Relaxed structures: Y2PdCu3Ga4

In Y2PdCu3Ga4, every Cu atom was replaced by Mn or Au. Each began in the structure of Y2PdCu3Ga4, and the atoms and the lattice relaxed within its symmetry.

Y2PdCu3Ga4 (P-4m2), relaxed in PBEsol:
{"group": "P-4m2", "cell": {"a": 4.024, "c": 10.353}, "sites": [["Cu", "1b", 0.5, 0.5, 0], ["Cu", "2g", 0, 0.5, 0.6341], ["Ga", "1c", 0.5, 0.5, 0.5], ["Ga", "1d", 0, 0, 0.5], ["Ga", "2g", 0, 0.5, 0.8616], ["Pd", "1a", 0, 0, 0], ["Y", "2g", 0, 0.5, 0.2549]]}

Y2PdCu3Ga4 (P-4m2), relaxed in r2SCAN+rVV10:
{"group": "P-4m2", "cell": {"a": 4.043, "c": 10.344}, "sites": [["Cu", "1b", 0.5, 0.5, 0], ["Cu", "2g", 0, 0.5, 0.6336], ["Ga", "1c", 0.5, 0.5, 0.5], ["Ga", "1d", 0, 0, 0.5], ["Ga", "2g", 0, 0.5, 0.8622], ["Pd", "1a", 0, 0, 0], ["Y", "2g", 0, 0.5, 0.2552]]}

Y2PdCu3Ga4 (P-4m2), relaxed in HSE06:
{"group": "P-4m2", "cell": {"a": 4.063, "c": 10.551}, "sites": [["Cu", "1b", 0.5, 0.5, 0], ["Cu", "2g", 0, 0.5, 0.6351], ["Ga", "1c", 0.5, 0.5, 0.5], ["Ga", "1d", 0, 0, 0.5], ["Ga", "2g", 0, 0.5, 0.8627], ["Pd", "1a", 0, 0, 0], ["Y", "2g", 0, 0.5, 0.2547]]}

Y2PdCu3Ga4 (P-4m2), relaxed in HSE12s:
{"group": "P-4m2", "cell": {"a": 4.069, "c": 10.569}, "sites": [["Cu", "1b", 0.5, 0.5, 0], ["Cu", "2g", 0, 0.5, 0.6354], ["Ga", "1c", 0.5, 0.5, 0.5], ["Ga", "1d", 0, 0, 0.5], ["Ga", "2g", 0, 0.5, 0.8633], ["Pd", "1a", 0, 0, 0], ["Y", "2g", 0, 0.5, 0.2542]]}

Y2PdMn3Ga4 (P-4m2), spin-polarized, relaxed in PBEsol:
{"group": "P-4m2", "cell": {"a": 4.055, "c": 10.619}, "sites": [["Ga", "1c", 0.5, 0.5, 0.5], ["Ga", "1d", 0, 0, 0.5], ["Ga", "2g", 0, 0.5, 0.8583], ["Mn", "1b", 0.5, 0.5, 0], ["Mn", "2g", 0, 0.5, 0.6321], ["Pd", "1a", 0, 0, 0], ["Y", "2g", 0, 0.5, 0.2588]]}

Y2PdMn3Ga4 (P-4m2), spin-polarized, relaxed in r2SCAN+rVV10:
{"group": "P-4m2", "cell": {"a": 4.156, "c": 10.642}, "sites": [["Ga", "1c", 0.5, 0.5, 0.5], ["Ga", "1d", 0, 0, 0.5], ["Ga", "2g", 0, 0.5, 0.8608], ["Mn", "1b", 0.5, 0.5, 0], ["Mn", "2g", 0, 0.5, 0.6321], ["Pd", "1a", 0, 0, 0], ["Y", "2g", 0, 0.5, 0.2551]]}

Y2PdMn3Ga4 (P-4m2), spin-polarized, relaxed in HSE06:
{"group": "P-4m2", "cell": {"a": 4.197, "c": 10.947}, "sites": [["Ga", "1c", 0.5, 0.5, 0.5], ["Ga", "1d", 0, 0, 0.5], ["Ga", "2g", 0, 0.5, 0.8616], ["Mn", "1b", 0.5, 0.5, 0], ["Mn", "2g", 0, 0.5, 0.6358], ["Pd", "1a", 0, 0, 0], ["Y", "2g", 0, 0.5, 0.2527]]}

Y2PdMn3Ga4 (P-4m2), spin-polarized, relaxed in HSE12s:
{"group": "P-4m2", "cell": {"a": 4.215, "c": 11.111}, "sites": [["Ga", "1c", 0.5, 0.5, 0.5], ["Ga", "1d", 0, 0, 0.5], ["Ga", "2g", 0, 0.5, 0.8634], ["Mn", "1b", 0.5, 0.5, 0], ["Mn", "2g", 0, 0.5, 0.6388], ["Pd", "1a", 0, 0, 0], ["Y", "2g", 0, 0.5, 0.2485]]}

Y2PdAu3Ga4 (P-4m2), relaxed in PBEsol:
{"group": "P-4m2", "cell": {"a": 4.179, "c": 10.794}, "sites": [["Au", "1b", 0.5, 0.5, 0], ["Au", "2g", 0, 0.5, 0.6407], ["Ga", "1c", 0.5, 0.5, 0.5], ["Ga", "1d", 0, 0, 0.5], ["Ga", "2g", 0, 0.5, 0.8687], ["Pd", "1a", 0, 0, 0], ["Y", "2g", 0, 0.5, 0.2447]]}

Y2PdAu3Ga4 (P-4m2), relaxed in r2SCAN+rVV10:
{"group": "P-4m2", "cell": {"a": 4.197, "c": 10.769}, "sites": [["Au", "1b", 0.5, 0.5, 0], ["Au", "2g", 0, 0.5, 0.6402], ["Ga", "1c", 0.5, 0.5, 0.5], ["Ga", "1d", 0, 0, 0.5], ["Ga", "2g", 0, 0.5, 0.8691], ["Pd", "1a", 0, 0, 0], ["Y", "2g", 0, 0.5, 0.2456]]}

Y2PdAu3Ga4 (P-4m2), relaxed in HSE06:
{"group": "P-4m2", "cell": {"a": 4.225, "c": 10.843}, "sites": [["Au", "1b", 0.5, 0.5, 0], ["Au", "2g", 0, 0.5, 0.6407], ["Ga", "1c", 0.5, 0.5, 0.5], ["Ga", "1d", 0, 0, 0.5], ["Ga", "2g", 0, 0.5, 0.8699], ["Pd", "1a", 0, 0, 0], ["Y", "2g", 0, 0.5, 0.2457]]}

Y2PdAu3Ga4 (P-4m2), relaxed in HSE12s:
{"group": "P-4m2", "cell": {"a": 4.223, "c": 10.854}, "sites": [["Au", "1b", 0.5, 0.5, 0], ["Au", "2g", 0, 0.5, 0.6409], ["Ga", "1c", 0.5, 0.5, 0.5], ["Ga", "1d", 0, 0, 0.5], ["Ga", "2g", 0, 0.5, 0.8701], ["Pd", "1a", 0, 0, 0], ["Y", "2g", 0, 0.5, 0.2454]]}

Y2PdAu3Ga4 (P-4m2), held on the lattice of Y2PdCu3Ga4, relaxed in r2SCAN:
{"group": "P-4m2", "cell": {"a": 4.06, "c": 10.377}, "sites": [["Au", "1b", 0.5, 0.5, 0], ["Au", "2g", 0, 0.5, 0.6396], ["Ga", "1c", 0.5, 0.5, 0.5], ["Ga", "1d", 0, 0, 0.5], ["Ga", "2g", 0, 0.5, 0.8675], ["Pd", "1a", 0, 0, 0], ["Y", "2g", 0, 0.5, 0.248]]}

Y2PdAu3Ga4 (P-4m2), held on the lattice of Y2PdCu3Ga4, relaxed in PBEsol:
{"group": "P-4m2", "cell": {"a": 4.024, "c": 10.353}, "sites": [["Au", "1b", 0.5, 0.5, 0], ["Au", "2g", 0, 0.5, 0.6399], ["Ga", "1c", 0.5, 0.5, 0.5], ["Ga", "1d", 0, 0, 0.5], ["Ga", "2g", 0, 0.5, 0.8666], ["Pd", "1a", 0, 0, 0], ["Y", "2g", 0, 0.5, 0.2479]]}

Y2PdAu3Ga4 (P-4m2), held on the lattice of Y2PdCu3Ga4, relaxed in r2SCAN+rVV10:
{"group": "P-4m2", "cell": {"a": 4.044, "c": 10.341}, "sites": [["Au", "1b", 0.5, 0.5, 0], ["Au", "2g", 0, 0.5, 0.6395], ["Ga", "1c", 0.5, 0.5, 0.5], ["Ga", "1d", 0, 0, 0.5], ["Ga", "2g", 0, 0.5, 0.8672], ["Pd", "1a", 0, 0, 0], ["Y", "2g", 0, 0.5, 0.2481]]}

Y2PdAu3Ga4 (P-4m2), held on the lattice of Y2PdCu3Ga4, relaxed in HSE06:
{"group": "P-4m2", "cell": {"a": 4.063, "c": 10.551}, "sites": [["Au", "1b", 0.5, 0.5, 0], ["Au", "2g", 0, 0.5, 0.6408], ["Ga", "1c", 0.5, 0.5, 0.5], ["Ga", "1d", 0, 0, 0.5], ["Ga", "2g", 0, 0.5, 0.8671], ["Pd", "1a", 0, 0, 0], ["Y", "2g", 0, 0.5, 0.2484]]}

Y2PdAu3Ga4 (P-4m2), held on the lattice of Y2PdCu3Ga4, relaxed in HSE12s:
{"group": "P-4m2", "cell": {"a": 4.069, "c": 10.569}, "sites": [["Au", "1b", 0.5, 0.5, 0], ["Au", "2g", 0, 0.5, 0.6409], ["Ga", "1c", 0.5, 0.5, 0.5], ["Ga", "1d", 0, 0, 0.5], ["Ga", "2g", 0, 0.5, 0.8674], ["Pd", "1a", 0, 0, 0], ["Y", "2g", 0, 0.5, 0.2481]]}
